Orthorhombic Ti5MnSn5 from first principles

The starting structure is that of Ti6Sn5 (Immm), with the Ti on one of its sites replaced by Mn.

Method
VASP relaxed the atoms and the lattice in PBE, with PBE PAW potentials (Ti_pv, Mn_pv, Sn_d), a 520 eV cutoff, Gaussian smearing of 0.1 eV and 5×5×5 k-points along the computed cell's own vectors. The spins are collinear and spin–orbit coupling is left out, so no moment has an orbital part. An atom's moment is the part within a sphere round it, so the atoms' moments needn't add up to the cell's. In a test, such moments on V to Ni lay typically 0.2 to 0.4 μB from measured ordered moments. In a test, a search of spin orders like the one below ended with antiparallel spins for three in four known antiferromagnets, and with parallel ones for seven in eight ferromagnets.

Computing times, on virtual CPUs of a shared Intel Xeon server
Method | k-points | Work | Runs | Total CPU time
PBE (VASP) | 5×5×5 | 1 cell of 22 atoms, relaxed | 3 | 7.4 h
A total includes any relaxation, mostly from another method's geometry, and further runs for band edges, spin states, other properties or references, whose cells and meshes can differ.

The PBE formation energy is against the pure elements, each relaxed by the same method, and has no fitted corrections. In a test on known compounds, such values lay typically 0.05 eV per atom from measured enthalpies, and over 0.18 in one case of ten. It doesn't show whether the crystal is stable against other compounds.

Structure
The crystal is orthorhombic (Immm). Its 22-atom cell in extended XYZ format, in Å:
22
Lattice="-5.7446 0 0 0 9.1165 0 2.8723 -4.5583 -8.2328" pbc="T T T"
Ti -2.872 6.982 -1.396
Ti 0 2.424 -6.836
Ti -4.208 4.558 0
Ti -1.436 2.279 -4.116
Ti -1.537 4.558 0
Ti 0 -2.424 -6.836
Ti -2.872 2.135 -1.396
Ti -1.436 -2.279 -4.116
Ti 1.436 -2.279 -4.116
Ti 1.436 2.279 -4.116
Mn -2.872 4.558 -5.669
Mn 0 0 -2.564
Sn -2.872 -1.757 -6.508
Sn -2.872 0 -3.375
Sn -2.872 4.558 -2.844
Sn -2.872 1.757 -6.508
Sn 0 4.558 -4.858
Sn -4.33 0 0
Sn 0 0 -5.389
Sn 0 6.315 -1.725
Sn 0 2.801 -1.725
Sn -1.415 0 0

Spin moments in μB, in the same order of atoms:
PBE: −0.20 −0.20 −0.11 −0.40 −0.11 −0.20 −0.20 −0.40 −0.40 −0.40 3.21 3.21 −0.01 −0.02 0.01 −0.01 −0.02 −0.05 0.01 −0.01 −0.01 −0.05

Results
Property | Method and value
Net spin moment of the 22-atom cell | PBE gives 2.95 μB
Formation energy | PBE gives −0.231 eV/atom
Volume | PBE gives 19.60 Å³ per atom

In PBE the state given has antiparallel spins that don't cancel, and no gap or one of under 0.1 eV. Its spins started with sizes of 4 μB on Mn. The crystal was first relaxed from a start with parallel spins, and one other pattern of signs was then tried at that geometry. The first state is the one given. The other had antiparallel spins that cancel, and lay 23 meV per atom of Mn above it. An order that wasn't tried may lie lower. The relaxation kept the symmetry of the atoms and their starting spins. Any distortions of under 0.02 Å were then averaged out.